Relaxed structures: Ba3SnO

A uniaxial stress strained Ba3SnO along [001]. Positive strain is tensile. Indices refer to the conventional cell of the ordered crystal (Pm-3m). The atoms and the rest of the lattice relaxed, so that the only stress is the imposed one.

Ba3SnO (Pm-3m), relaxed in LAK (VASP):
{"group": "Pm-3m", "cell": {"a": 5.541}, "sites": [["Ba", "3c", 0, 0.5, 0.5], ["O", "1b", 0.5, 0.5, 0.5], ["Sn", "1a", 0, 0, 0]]}

Ba3SnO (Pm-3m), -3% uniaxial strain along [001], relaxed in r2SCAN (VASP):
{"group": "P4/mmm", "cell": {"a": 5.506, "c": 5.301}, "sites": [["Ba", "1c", 0.5, 0.5, 0], ["Ba", "2e", 0, 0.5, 0.5], ["O", "1d", 0.5, 0.5, 0.5], ["Sn", "1a", 0, 0, 0]]}

Ba3SnO (Pm-3m), -3% uniaxial strain along [001], relaxed in PBEsol (VASP):
{"group": "P4/mmm", "cell": {"a": 5.429, "c": 5.227}, "sites": [["Ba", "1c", 0.5, 0.5, 0], ["Ba", "2e", 0, 0.5, 0.5], ["O", "1d", 0.5, 0.5, 0.5], ["Sn", "1a", 0, 0, 0]]}

Ba3SnO (Pm-3m), -3% uniaxial strain along [001], relaxed in WC (SIESTA):
{"group": "P4/mmm", "cell": {"a": 5.45, "c": 5.247}, "sites": [["Ba", "1c", 0.5, 0.5, 0], ["Ba", "2e", 0, 0.5, 0.5], ["O", "1d", 0.5, 0.5, 0.5], ["Sn", "1a", 0, 0, 0]]}

Ba3SnO (Pm-3m), -1.5% uniaxial strain along [001], relaxed in r2SCAN (VASP):
{"group": "P4/mmm", "cell": {"a": 5.485, "c": 5.383}, "sites": [["Ba", "1c", 0.5, 0.5, 0], ["Ba", "2e", 0, 0.5, 0.5], ["O", "1d", 0.5, 0.5, 0.5], ["Sn", "1a", 0, 0, 0]]}

Ba3SnO (Pm-3m), -1.5% uniaxial strain along [001], relaxed in PBEsol (VASP):
{"group": "P4/mmm", "cell": {"a": 5.408, "c": 5.307}, "sites": [["Ba", "1c", 0.5, 0.5, 0], ["Ba", "2e", 0, 0.5, 0.5], ["O", "1d", 0.5, 0.5, 0.5], ["Sn", "1a", 0, 0, 0]]}

Ba3SnO (Pm-3m), -1.5% uniaxial strain along [001], relaxed in WC (SIESTA):
{"group": "P4/mmm", "cell": {"a": 5.429, "c": 5.328}, "sites": [["Ba", "1c", 0.5, 0.5, 0], ["Ba", "2e", 0, 0.5, 0.5], ["O", "1d", 0.5, 0.5, 0.5], ["Sn", "1a", 0, 0, 0]]}

Ba3SnO (Pm-3m), +1.5% uniaxial strain along [001], relaxed in r2SCAN (VASP):
{"group": "P4/mmm", "cell": {"a": 5.447, "c": 5.547}, "sites": [["Ba", "1c", 0.5, 0.5, 0], ["Ba", "2e", 0, 0.5, 0.5], ["O", "1d", 0.5, 0.5, 0.5], ["Sn", "1a", 0, 0, 0]]}

Ba3SnO (Pm-3m), +1.5% uniaxial strain along [001], relaxed in PBEsol (VASP):
{"group": "P4/mmm", "cell": {"a": 5.37, "c": 5.469}, "sites": [["Ba", "1c", 0.5, 0.5, 0], ["Ba", "2e", 0, 0.5, 0.5], ["O", "1d", 0.5, 0.5, 0.5], ["Sn", "1a", 0, 0, 0]]}

Ba3SnO (Pm-3m), +1.5% uniaxial strain along [001], relaxed in WC (SIESTA):
{"group": "P4/mmm", "cell": {"a": 5.391, "c": 5.491}, "sites": [["Ba", "1c", 0.5, 0.5, 0], ["Ba", "2e", 0, 0.5, 0.5], ["O", "1d", 0.5, 0.5, 0.5], ["Sn", "1a", 0, 0, 0]]}

Ba3SnO (Pm-3m), +3% uniaxial strain along [001], relaxed in r2SCAN (VASP):
{"group": "P4/mmm", "cell": {"a": 5.43, "c": 5.629}, "sites": [["Ba", "1c", 0.5, 0.5, 0], ["Ba", "2e", 0, 0.5, 0.5], ["O", "1d", 0.5, 0.5, 0.5], ["Sn", "1a", 0, 0, 0]]}

Ba3SnO (Pm-3m), +3% uniaxial strain along [001], relaxed in PBEsol (VASP):
{"group": "P4/mmm", "cell": {"a": 5.353, "c": 5.55}, "sites": [["Ba", "1c", 0.5, 0.5, 0], ["Ba", "2e", 0, 0.5, 0.5], ["O", "1d", 0.5, 0.5, 0.5], ["Sn", "1a", 0, 0, 0]]}

Ba3SnO (Pm-3m), +3% uniaxial strain along [001], relaxed in LDA (GPAW):
{"group": "P4/mmm", "cell": {"a": 5.321, "c": 5.514}, "sites": [["Ba", "1c", 0.5, 0.5, 0], ["Ba", "2e", 0, 0.5, 0.5], ["O", "1d", 0.5, 0.5, 0.5], ["Sn", "1a", 0, 0, 0]]}

Ba3SnO (Pm-3m), +3% uniaxial strain along [001], relaxed in LAK (VASP):
{"group": "P4/mmm", "cell": {"a": 5.503, "c": 5.708}, "sites": [["Ba", "1c", 0.5, 0.5, 0], ["Ba", "2e", 0, 0.5, 0.5], ["O", "1d", 0.5, 0.5, 0.5], ["Sn", "1a", 0, 0, 0]]}

Ba3SnO (Pm-3m), +3% uniaxial strain along [001], relaxed in WC (SIESTA):
{"group": "P4/mmm", "cell": {"a": 5.374, "c": 5.572}, "sites": [["Ba", "1c", 0.5, 0.5, 0], ["Ba", "2e", 0, 0.5, 0.5], ["O", "1d", 0.5, 0.5, 0.5], ["Sn", "1a", 0, 0, 0]]}

Ba3SnO (Pm-3m), +3% uniaxial strain along [001], other dimensions held, relaxed in r2SCAN (VASP):
{"group": "P4/mmm", "cell": {"a": 5.465, "c": 5.629}, "sites": [["Ba", "1c", 0.5, 0.5, 0], ["Ba", "2e", 0, 0.5, 0.5], ["O", "1d", 0.5, 0.5, 0.5], ["Sn", "1a", 0, 0, 0]]}

Ba3SnO (Pm-3m), +3% uniaxial strain along [001], other dimensions held, relaxed in PBEsol (VASP):
{"group": "P4/mmm", "cell": {"a": 5.388, "c": 5.55}, "sites": [["Ba", "1c", 0.5, 0.5, 0], ["Ba", "2e", 0, 0.5, 0.5], ["O", "1d", 0.5, 0.5, 0.5], ["Sn", "1a", 0, 0, 0]]}

Ba3SnO (Pm-3m), +3% uniaxial strain along [001], other dimensions held, relaxed in WC (SIESTA):
{"group": "P4/mmm", "cell": {"a": 5.41, "c": 5.572}, "sites": [["Ba", "1c", 0.5, 0.5, 0], ["Ba", "2e", 0, 0.5, 0.5], ["O", "1d", 0.5, 0.5, 0.5], ["Sn", "1a", 0, 0, 0]]}
